Relaxed structures: Ba4SbTe2Cl

In Ba4SbTe2Cl, a fraction x of the Ba atoms was replaced by Ca. Every composition used one cell of 8 atoms with 4 of these sites, and the atoms and the lattice relaxed.

Ba4SbTe2Cl (I4/mmm), relaxed in AM05 (VASP):
{"group": "I4/mmm", "cell": {"a": 6.897, "c": 13.883}, "sites": [["Ba", "4c", 0, 0.5, 0], ["Ba", "4e", 0, 0, 0.2437], ["Cl", "2b", 0, 0, 0.5], ["Sb", "2a", 0, 0, 0], ["Te", "4d", 0, 0.5, 0.25]]}

Ba4SbTe2Cl (I4/mmm), relaxed in mBEEF (VASP):
{"group": "I4/mmm", "cell": {"a": 6.992, "c": 14.144}, "sites": [["Ba", "4c", 0, 0.5, 0], ["Ba", "4e", 0, 0, 0.2397], ["Cl", "2b", 0, 0, 0.5], ["Sb", "2a", 0, 0, 0], ["Te", "4d", 0, 0.5, 0.25]]}

Ba3CaSbTe2Cl (Immm), unstable to distortion according to a learned potential, relaxed in PBEsol (our DFT code):
{"group": "Immm", "cell": {"a": 6.671, "b": 6.852, "c": 13.277}, "sites": [["Ba", "2d", 0, 0.5, 0], ["Ba", "4i", 0, 0, 0.2512], ["Ca", "2b", 0, 0.5, 0.5], ["Cl", "2c", 0, 0, 0.5], ["Sb", "2a", 0, 0, 0], ["Te", "4j", 0, 0.5, 0.2627]]}

Ba3CaSbTe2Cl (Immm), unstable to distortion according to a learned potential, relaxed in r2SCAN (our DFT code):
{"group": "Immm", "cell": {"a": 6.778, "b": 6.965, "c": 13.505}, "sites": [["Ba", "2d", 0, 0.5, 0], ["Ba", "4i", 0, 0, 0.2495], ["Ca", "2b", 0, 0.5, 0.5], ["Cl", "2c", 0, 0, 0.5], ["Sb", "2a", 0, 0, 0], ["Te", "4j", 0, 0.5, 0.2634]]}

Ba3CaSbTe2Cl (Immm), unstable to distortion according to a learned potential, relaxed in AM05 (VASP):
{"group": "Immm", "cell": {"a": 6.709, "b": 6.896, "c": 13.374}, "sites": [["Ba", "2d", 0, 0.5, 0], ["Ba", "4i", 0, 0, 0.2497], ["Ca", "2b", 0, 0.5, 0.5], ["Cl", "2c", 0, 0, 0.5], ["Sb", "2a", 0, 0, 0], ["Te", "4j", 0, 0.5, 0.2628]]}

Ba3CaSbTe2Cl (Immm), unstable to distortion according to a learned potential, relaxed in mBEEF (VASP):
{"group": "Immm", "cell": {"a": 6.81, "b": 6.987, "c": 13.617}, "sites": [["Ba", "2d", 0, 0.5, 0], ["Ba", "4i", 0, 0, 0.2462], ["Ca", "2b", 0, 0.5, 0.5], ["Cl", "2c", 0, 0, 0.5], ["Sb", "2a", 0, 0, 0], ["Te", "4j", 0, 0.5, 0.2633]]}

Ba2Ca2SbTe2Cl (I4/mmm), relaxed in PBEsol (our DFT code):
{"group": "I4/mmm", "cell": {"a": 6.502, "c": 13.664}, "sites": [["Ba", "4c", 0, 0.5, 0], ["Ca", "4e", 0, 0, 0.2263], ["Cl", "2b", 0, 0, 0.5], ["Sb", "2a", 0, 0, 0], ["Te", "4d", 0, 0.5, 0.25]]}

Ba2Ca2SbTe2Cl (I4/mmm), relaxed in r2SCAN (our DFT code):
{"group": "I4/mmm", "cell": {"a": 6.596, "c": 13.94}, "sites": [["Ba", "4c", 0, 0.5, 0], ["Ca", "4e", 0, 0, 0.2232], ["Cl", "2b", 0, 0, 0.5], ["Sb", "2a", 0, 0, 0], ["Te", "4d", 0, 0.5, 0.25]]}

Ba2Ca2SbTe2Cl (I4/mmm), relaxed in AM05 (VASP):
{"group": "I4/mmm", "cell": {"a": 6.539, "c": 13.788}, "sites": [["Ba", "4c", 0, 0.5, 0], ["Ca", "4e", 0, 0, 0.2244], ["Cl", "2b", 0, 0, 0.5], ["Sb", "2a", 0, 0, 0], ["Te", "4d", 0, 0.5, 0.25]]}

Ba2Ca2SbTe2Cl (I4/mmm), relaxed in mBEEF (VASP):
{"group": "I4/mmm", "cell": {"a": 6.616, "c": 14.093}, "sites": [["Ba", "4c", 0, 0.5, 0], ["Ca", "4e", 0, 0, 0.222], ["Cl", "2b", 0, 0, 0.5], ["Sb", "2a", 0, 0, 0], ["Te", "4d", 0, 0.5, 0.25]]}

BaCa3SbTe2Cl (Immm), unstable to distortion according to a learned potential, relaxed in PBEsol (our DFT code):
{"group": "Immm", "cell": {"a": 6.229, "b": 6.505, "c": 13.051}, "sites": [["Ba", "2d", 0, 0.5, 0], ["Ca", "2b", 0, 0.5, 0.5], ["Ca", "4i", 0, 0, 0.2349], ["Cl", "2c", 0, 0, 0.5], ["Sb", "2a", 0, 0, 0], ["Te", "4j", 0, 0.5, 0.2605]]}

BaCa3SbTe2Cl (Immm), unstable to distortion according to a learned potential, relaxed in r2SCAN (our DFT code):
{"group": "Immm", "cell": {"a": 6.309, "b": 6.595, "c": 13.308}, "sites": [["Ba", "2d", 0, 0.5, 0], ["Ca", "2b", 0, 0.5, 0.5], ["Ca", "4i", 0, 0, 0.2316], ["Cl", "2c", 0, 0, 0.5], ["Sb", "2a", 0, 0, 0], ["Te", "4j", 0, 0.5, 0.2607]]}

BaCa3SbTe2Cl (Immm), unstable to distortion according to a learned potential, relaxed in AM05 (VASP):
{"group": "Immm", "cell": {"a": 6.258, "b": 6.543, "c": 13.173}, "sites": [["Ba", "2d", 0, 0.5, 0], ["Ca", "2b", 0, 0.5, 0.5], ["Ca", "4i", 0, 0, 0.2328], ["Cl", "2c", 0, 0, 0.5], ["Sb", "2a", 0, 0, 0], ["Te", "4j", 0, 0.5, 0.2604]]}

BaCa3SbTe2Cl (Immm), unstable to distortion according to a learned potential, relaxed in mBEEF (VASP):
{"group": "Immm", "cell": {"a": 6.36, "b": 6.601, "c": 13.478}, "sites": [["Ba", "2d", 0, 0.5, 0], ["Ca", "2b", 0, 0.5, 0.5], ["Ca", "4i", 0, 0, 0.2298], ["Cl", "2c", 0, 0, 0.5], ["Sb", "2a", 0, 0, 0], ["Te", "4j", 0, 0.5, 0.2606]]}

Ca4SbTe2Cl (I4/mmm), relaxed in PBEsol (our DFT code):
{"group": "I4/mmm", "cell": {"a": 6.19, "c": 12.513}, "sites": [["Ca", "4c", 0, 0.5, 0], ["Ca", "4e", 0, 0, 0.2437], ["Cl", "2b", 0, 0, 0.5], ["Sb", "2a", 0, 0, 0], ["Te", "4d", 0, 0.5, 0.25]]}

Ca4SbTe2Cl (I4/mmm), relaxed in AM05 (VASP):
{"group": "I4/mmm", "cell": {"a": 6.222, "c": 12.617}, "sites": [["Ca", "4c", 0, 0.5, 0], ["Ca", "4e", 0, 0, 0.242], ["Cl", "2b", 0, 0, 0.5], ["Sb", "2a", 0, 0, 0], ["Te", "4d", 0, 0.5, 0.25]]}

Ca4SbTe2Cl (I4/mmm), relaxed in mBEEF (VASP):
{"group": "I4/mmm", "cell": {"a": 6.319, "c": 12.888}, "sites": [["Ca", "4c", 0, 0.5, 0], ["Ca", "4e", 0, 0, 0.2397], ["Cl", "2b", 0, 0, 0.5], ["Sb", "2a", 0, 0, 0], ["Te", "4d", 0, 0.5, 0.25]]}
